Relaxed structures: TiV2C2

In TiV2C2, every Ti atom was replaced by Zr, Hf or Ta. Each began in the structure of TiV2C2, and the atoms and the lattice relaxed within its symmetry.

TiV2C2 (Immm), relaxed in vdW-DF3-opt2 (Quantum ESPRESSO):
{"group": "Immm", "cell": {"a": 2.99, "b": 4.009, "c": 9.15}, "sites": [["C", "4j", 0, 0.5, 0.3345], ["Ti", "2a", 0, 0, 0], ["V", "4i", 0, 0, 0.3121]]}

TiV2C2 (Immm), relaxed in r2SCAN+SOC (our DFT code):
{"group": "Immm", "cell": {"a": 2.997, "b": 4.008, "c": 9.202}, "sites": [["C", "4j", 0, 0.5, 0.3347], ["Ti", "2a", 0, 0, 0], ["V", "4i", 0, 0, 0.3106]]}

ZrV2C2 (Immm), relaxed in LDA (VASP):
{"group": "Immm", "cell": {"a": 3.076, "b": 3.962, "c": 9.748}, "sites": [["C", "4j", 0, 0.5, 0.3288], ["V", "4i", 0, 0, 0.3042], ["Zr", "2a", 0, 0, 0]]}

HfV2C2 (Immm), relaxed in LDA (VASP):
{"group": "Immm", "cell": {"a": 3.056, "b": 3.959, "c": 9.6}, "sites": [["C", "4j", 0, 0.5, 0.3305], ["Hf", "2a", 0, 0, 0], ["V", "4i", 0, 0, 0.3064]]}

HfV2C2 (Immm), relaxed in r2SCAN+SOC (our DFT code):
{"group": "Immm", "cell": {"a": 3.092, "b": 3.993, "c": 9.74}, "sites": [["C", "4j", 0, 0.5, 0.3308], ["Hf", "2a", 0, 0, 0], ["V", "4i", 0, 0, 0.3053]]}

TaV2C2 (Immm), relaxed in vdW-DF3-opt2 (Quantum ESPRESSO):
{"group": "Immm", "cell": {"a": 3.009, "b": 4.026, "c": 9.331}, "sites": [["C", "4j", 0, 0.5, 0.3316], ["Ta", "2a", 0, 0, 0], ["V", "4i", 0, 0, 0.3118]]}

TaV2C2 (Immm), relaxed in LDA (VASP):
{"group": "Immm", "cell": {"a": 2.984, "b": 3.99, "c": 9.258}, "sites": [["C", "4j", 0, 0.5, 0.3317], ["Ta", "2a", 0, 0, 0], ["V", "4i", 0, 0, 0.3114]]}

TaV2C2 (Immm), relaxed in r2SCAN+SOC (our DFT code):
{"group": "Immm", "cell": {"a": 3.011, "b": 4.021, "c": 9.38}, "sites": [["C", "4j", 0, 0.5, 0.3325], ["Ta", "2a", 0, 0, 0], ["V", "4i", 0, 0, 0.3101]]}

ZrV2C2 (Immm), held on the lattice of TiV2C2, relaxed in r2SCAN (our DFT code):
{"group": "Immm", "cell": {"a": 2.997, "b": 4.007, "c": 9.201}, "sites": [["C", "4j", 0, 0.5, 0.3238], ["V", "4i", 0, 0, 0.3144], ["Zr", "2a", 0, 0, 0]]}

ZrV2C2 (Immm), held on the lattice of TiV2C2, relaxed in PBEsol (our DFT code):
{"group": "Immm", "cell": {"a": 2.976, "b": 3.991, "c": 9.115}, "sites": [["C", "4j", 0, 0.5, 0.3235], ["V", "4i", 0, 0, 0.3153], ["Zr", "2a", 0, 0, 0]]}

ZrV2C2 (Immm), held on the lattice of TiV2C2, relaxed in LDA (VASP):
{"group": "Immm", "cell": {"a": 2.961, "b": 3.974, "c": 9.058}, "sites": [["C", "4j", 0, 0.5, 0.3233], ["V", "4i", 0, 0, 0.316], ["Zr", "2a", 0, 0, 0]]}

ZrV2C2 (Immm), held on the lattice of TiV2C2, relaxed in r2SCAN+SOC (our DFT code):
{"group": "Immm", "cell": {"a": 2.997, "b": 4.008, "c": 9.202}, "sites": [["C", "4j", 0, 0.5, 0.3238], ["V", "4i", 0, 0, 0.3144], ["Zr", "2a", 0, 0, 0]]}

ZrV2C2 (Immm), held on the lattice of TiV2C2, relaxed in HSE06 (our DFT code):
{"group": "Immm", "cell": {"a": 2.972, "b": 3.973, "c": 9.156}, "sites": [["C", "4j", 0, 0.5, 0.3234], ["V", "4i", 0, 0, 0.3139], ["Zr", "2a", 0, 0, 0]]}
